Relaxed structures: ScGaO3

The crystal structure of ScGaO3 was changed from R3c to Pnma or P63/mmc. The composition was held, and the atoms and the lattice relaxed within each structure's symmetry.

ScGaO3 (P63/mmc), unstable to distortion according to a learned potential, relaxed in PBE (VASP):
{"group": "P6_3/mmc", "cell": {"a": 3.324, "c": 11.893}, "sites": [["Ga", "2c", "1/3", "2/3", 0.25], ["O", "2b", 0, 0, 0.25], ["O", "4f", "1/3", "2/3", 0.0834], ["Sc", "2a", 0, 0, 0]]}
